Relaxed structures: Zr2S3Te

One point defect at a time was put into Zr2S3Te: S vacancy (site 1 of 3); Zr vacancy (3-fold site); Te vacancy. The perfect cell has 24 atoms. Its lattice was held, and the atoms relaxed.

A neutral S vacancy (site 1 of 3) in Zr2S3Te (P3m1), 24-atom cell, relaxed in PBE+D3(BJ):
{"group": "P3m1", "cell": {"a": 7.19, "c": 12.514}, "sites": [["S", "1a", 0, 0, 0.7001], ["S", "1b", "1/3", "2/3", 0.3844], ["S", "3d", 0.0031, 0.5015, 0.6088], ["S", "3d", 0.0082, 0.5041, 0.8658], ["S", "3d", 0.3343, 0.1671, 0.387], ["Te", "1b", "1/3", "2/3", 0.1066], ["Te", "3d", 0.3303, 0.1652, 0.1076], ["Zr", "1a", 0, 0, 0.2765], ["Zr", "1b", "1/3", "2/3", 0.7366], ["Zr", "3d", 0.0001, 0.5, 0.2706], ["Zr", "3d", 0.38, 0.19, 0.7371]]}

A neutral Zr vacancy (3-fold site) in Zr2S3Te (P3m1), 24-atom cell, relaxed in PBE+D3(BJ):
{"group": "P3m1", "cell": {"a": 7.19, "c": 12.514}, "sites": [["S", "1a", 0, 0, 0.6208], ["S", "1a", 0, 0, 0.8704], ["S", "1b", "1/3", "2/3", 0.3983], ["S", "3d", 0.0103, 0.5052, 0.8621], ["S", "3d", 0.3247, 0.1624, 0.3858], ["S", "3d", 0.5056, 0.0112, 0.615], ["Te", "1b", "1/3", "2/3", 0.1152], ["Te", "3d", 0.3799, 0.1899, 0.1024], ["Zr", "1b", "1/3", "2/3", 0.7209], ["Zr", "3d", 0.3328, 0.1664, 0.7451], ["Zr", "3d", 0.5031, 0.0062, 0.2888]]}

A neutral Te vacancy in Zr2S3Te (P3m1), 24-atom cell, relaxed in PBE+D3(BJ):
{"group": "P3m1", "cell": {"a": 7.19, "c": 12.514}, "sites": [["S", "1a", 0, 0, 0.3407], ["S", "1c", "2/3", "1/3", 0.6228], ["S", "1c", "2/3", "1/3", 0.8709], ["S", "3d", 0.1635, 0.3269, 0.8659], ["S", "3d", 0.169, 0.3381, 0.6172], ["S", "3d", 0.5074, 0.0147, 0.3971], ["Te", "3d", 0.0063, 0.5031, 0.1095], ["Zr", "1a", 0, 0, 0.7309], ["Zr", "1c", "2/3", "1/3", 0.2682], ["Zr", "3d", 0.1859, 0.3719, 0.2826], ["Zr", "3d", 0.5, 0.0001, 0.7465]]}
